Crystal record: CsSbS2 (R3m)

This crystal was derived from CsBiSe2 (R3m) by replacing Se by S, then replacing Bi by Sb.

How was it computed?
Our DFT code relaxed the cell in HSE06, with our DFT code's soft PAW datasets, plane waves to 420 eV, Gaussian smearing of 0.02 eV. A copy was also relaxed with r2SCAN (our DFT code).

Computing times, on virtual CPUs of a shared AMD EPYC server
Method | k-points | One run
HSE06 (our DFT code) | 8×8×8 | 40 s on 4 CPUs
HSE06 (VASP) | 4×4×4 | not given
r2SCAN (our DFT code) | 8×8×8 | 37 s on 1 CPU
r2SCAN+rVV10 (VASP) | 8×8×8 | not given
MN15-L (VASP) | 8×8×8 | not given
RS-DDH (VASP) | 4×4×4 | not given
RPA@r2SCAN (VASP) | n/a | not given
One run is the wall time to compute the 4-atom cell from scratch, at fixed geometry with those k-points, plus any analysis of its bands, orbitals and charges, which differs between methods. One run of RS-DDH (VASP) leaves out the run for its permittivity. Semilocal runs correct the energies, forces and stresses of HSE06 (VASP) for a coarse k-mesh, and a single run's time leaves them out. The RPA's time for a cell covers about twenty starts of its program, on the primitive cell and several k-meshes, which count as one run.

A machine-learned potential finds that this structure, once disturbed, distorts and gains at least 52 meV per atom. Spin-orbit coupling is left out of the properties listed below, though the crystal holds Sb. The formation energy's elemental references include the S8 molecule.

Where are the atoms?
The crystal is trigonal (R3m). Its primitive cell in extended XYZ format, in Å:
4
Lattice="-2.0418 3.5366 0 2.0418 3.5366 0 -2.0418 -1.1789 -8.0805" pbc="T T T"
S -2.042 1.179 -5.569
S 0 2.358 -2.585
Cs -2.042 3.537 -0.002
Sb -2.042 3.537 -4.076

What is known of its stability?
At 0 K, the machine-learned potential PET-OMAD-S finds it unstable, with imaginary vibration in a supercell of 16 atoms (down to 52i cm⁻¹). The RPA's numerical error is about 5 meV per atom in a crystal with a clear gap and 15 in one without, or at times three times that, so it doesn't resolve smaller differences. In RPA@r2SCAN (VASP), at the HSE06 geometry, this crystal's formation energy from the elements is −0.803 eV/atom.

What does the calculation predict?
Band gap (eV): HSE06 gives 1.19, r2SCAN gives 0.91
Formation energy (eV/atom): HSE06 gives −0.642, r2SCAN gives −0.760
Volume per atom (Å³): HSE06 gives 29.17, r2SCAN gives 29.39
Harmonic-mean electron mass (m_e): HSE06 gives 0.245, r2SCAN gives 0.250

In HSE06 the gap is indirect; the conduction edge is mainly Sb p. Local-orbital PBEsol in the program PySCF disagrees on the band gap, giving 0.61 eV. The cohesive energies that follow leave out zero-point motion and spin-orbit coupling. Auxiliary-field quantum Monte Carlo (AFQMC, in our DFT code with VASP) gives a cohesive energy of 3.15 ± 0.06 eV/atom at the HSE06 geometry, while PBEsol gives 3.34, r2SCAN gives 3.02, Hartree-Fock gives 1.16 and the RPA on Hartree-Fock's orbitals gives 2.68.

What has been measured?
A sample of this composition has been made, with a cell that fits P21/c (Kanishcheva et al., 1980).